Relaxed structures: TlCuSe

Sheets with different numbers of (001) layers were taken from layered TlCuSe, stacked as in the bulk. Each sheet stands free in vacuum, and its atoms and in-plane lattice relaxed.

TlCuSe (P4/nmm), relaxed in rev-vdW-DF2 (Quantum ESPRESSO):
{"group": "P4/nmm", "origin": 2, "cell": {"a": 4.081, "c": 8.143}, "sites": [["Cu", "2a", 0.25, 0.75, 0], ["Se", "2c", 0.25, 0.25, 0.1826], ["Tl", "2c", 0.25, 0.25, 0.6542]]}

A sheet of TlCuSe (P4/nmm), 1 layer, relaxed in r2SCAN+rVV10 (VASP) (doubtful: two programs disagree under rev-vdW-DF2):
6
Lattice="3.96 0 0 0 3.96 0 0 0 18.6245" pbc="T T F"
Tl 0 1.98 6.341
Se 1.98 0 7.777
Cu 0 0 9.312
Cu 1.98 1.98 9.312
Se 0 1.98 10.847
Tl 1.98 0 12.283

A sheet of TlCuSe (P4/nmm), 1 layer, relaxed in rev-vdW-DF2 (Quantum ESPRESSO) (doubtful: two programs disagree under rev-vdW-DF2):
6
Lattice="3.9407 0 0 0 3.9407 0 0 0 18.6245" pbc="T T F"
Tl 0 1.97 6.264
Se 1.97 0 7.741
Cu 0 0 9.312
Cu 1.97 1.97 9.312
Se 0 1.97 10.884
Tl 1.97 0 12.361

A sheet of TlCuSe (P4/nmm), 2 layers, relaxed in r2SCAN+rVV10 (VASP) (doubtful: two programs disagree under rev-vdW-DF2):
12
Lattice="3.9826 0 0 0 3.9826 0 0 0 26.7763" pbc="T T F"
Tl 0 1.991 6.208
Se 1.991 0 7.623
Cu 0 0 9.146
Cu 1.991 1.991 9.146
Se 0 1.991 10.669
Tl 1.991 0 12.099
Tl 0 1.991 14.677
Se 1.991 0 16.108
Cu 0 0 17.63
Cu 1.991 1.991 17.63
Se 0 1.991 19.154
Tl 1.991 0 20.568

A sheet of TlCuSe (P4/nmm), 2 layers, relaxed in rev-vdW-DF2 (Quantum ESPRESSO) (doubtful: two programs disagree under rev-vdW-DF2):
12
Lattice="3.9838 0 0 0 3.9838 0 0 0 26.7763" pbc="T T F"
Tl 0 1.992 6.129
Se 1.992 0 7.557
Cu 0 0 9.106
Cu 1.992 1.992 9.106
Se 0 1.992 10.651
Tl 1.992 0 12.086
Tl 0 1.992 14.69
Se 1.992 0 16.125
Cu 0 0 17.671
Cu 1.992 1.992 17.671
Se 0 1.992 19.219
Tl 1.992 0 20.647
